Relaxed structures: CaPt4Ag

In CaPt4Ag, every Ca atom was replaced by Sr, Y or La. Each began in the structure of CaPt4Ag, and the atoms and the lattice relaxed within its symmetry.

CaPt4Ag (F-43m), relaxed in optB88-vdW (VASP):
{"group": "F-43m", "cell": {"a": 7.593}, "sites": [["Ag", "4c", 0.25, 0.25, 0.25], ["Ca", "4a", 0, 0, 0], ["Pt", "16e", 0.1249, 0.1249, 0.6249]]}

CaPt4Ag (F-43m), relaxed in MS-B86bl (VASP):
{"group": "F-43m", "cell": {"a": 7.509}, "sites": [["Ag", "4c", 0.25, 0.25, 0.25], ["Ca", "4a", 0, 0, 0], ["Pt", "16e", 0.1248, 0.1248, 0.6248]]}

SrPt4Ag (F-43m), relaxed in PBEsol (our DFT code):
{"group": "F-43m", "cell": {"a": 7.569}, "sites": [["Ag", "4c", 0.25, 0.25, 0.25], ["Pt", "16e", 0.1247, 0.1247, 0.6247], ["Sr", "4a", 0, 0, 0]]}

SrPt4Ag (F-43m), relaxed in optB88-vdW (VASP):
{"group": "F-43m", "cell": {"a": 7.69}, "sites": [["Ag", "4c", 0.25, 0.25, 0.25], ["Pt", "16e", 0.1247, 0.1247, 0.6247], ["Sr", "4a", 0, 0, 0]]}

SrPt4Ag (F-43m), relaxed in MS-B86bl (VASP):
{"group": "F-43m", "cell": {"a": 7.598}, "sites": [["Ag", "4c", 0.25, 0.25, 0.25], ["Pt", "16e", 0.1246, 0.1246, 0.6246], ["Sr", "4a", 0, 0, 0]]}

YPt4Ag (F-43m), relaxed in optB88-vdW (VASP):
{"group": "F-43m", "cell": {"a": 7.579}, "sites": [["Ag", "4c", 0.25, 0.25, 0.25], ["Pt", "16e", 0.1246, 0.1246, 0.6246], ["Y", "4a", 0, 0, 0]]}

YPt4Ag (F-43m), relaxed in MS-B86bl (VASP):
{"group": "F-43m", "cell": {"a": 7.487}, "sites": [["Ag", "4c", 0.25, 0.25, 0.25], ["Pt", "16e", 0.1245, 0.1245, 0.6245], ["Y", "4a", 0, 0, 0]]}

LaPt4Ag (F-43m), relaxed in optB88-vdW (VASP):
{"group": "F-43m", "cell": {"a": 7.691}, "sites": [["Ag", "4c", 0.25, 0.25, 0.25], ["La", "4a", 0, 0, 0], ["Pt", "16e", 0.1244, 0.1244, 0.6244]]}

LaPt4Ag (F-43m), relaxed in MS-B86bl (VASP):
{"group": "F-43m", "cell": {"a": 7.586}, "sites": [["Ag", "4c", 0.25, 0.25, 0.25], ["La", "4a", 0, 0, 0], ["Pt", "16e", 0.1243, 0.1243, 0.6243]]}

SrPt4Ag (F-43m), held on the lattice of CaPt4Ag, relaxed in r2SCAN (our DFT code):
{"group": "F-43m", "cell": {"a": 7.537}, "sites": [["Ag", "4c", 0.25, 0.25, 0.25], ["Pt", "16e", 0.1247, 0.1247, 0.6247], ["Sr", "4a", 0, 0, 0]]}

SrPt4Ag (F-43m), held on the lattice of CaPt4Ag, relaxed in PBEsol (our DFT code):
{"group": "F-43m", "cell": {"a": 7.485}, "sites": [["Ag", "4c", 0.25, 0.25, 0.25], ["Pt", "16e", 0.1247, 0.1247, 0.6247], ["Sr", "4a", 0, 0, 0]]}

SrPt4Ag (F-43m), held on the lattice of CaPt4Ag, relaxed in optB88-vdW (VASP):
{"group": "F-43m", "cell": {"a": 7.592}, "sites": [["Ag", "4c", 0.25, 0.25, 0.25], ["Pt", "16e", 0.1247, 0.1247, 0.6247], ["Sr", "4a", 0, 0, 0]]}

SrPt4Ag (F-43m), held on the lattice of CaPt4Ag, relaxed in MS-B86bl (VASP):
{"group": "F-43m", "cell": {"a": 7.509}, "sites": [["Ag", "4c", 0.25, 0.25, 0.25], ["Pt", "16e", 0.1247, 0.1247, 0.6247], ["Sr", "4a", 0, 0, 0]]}
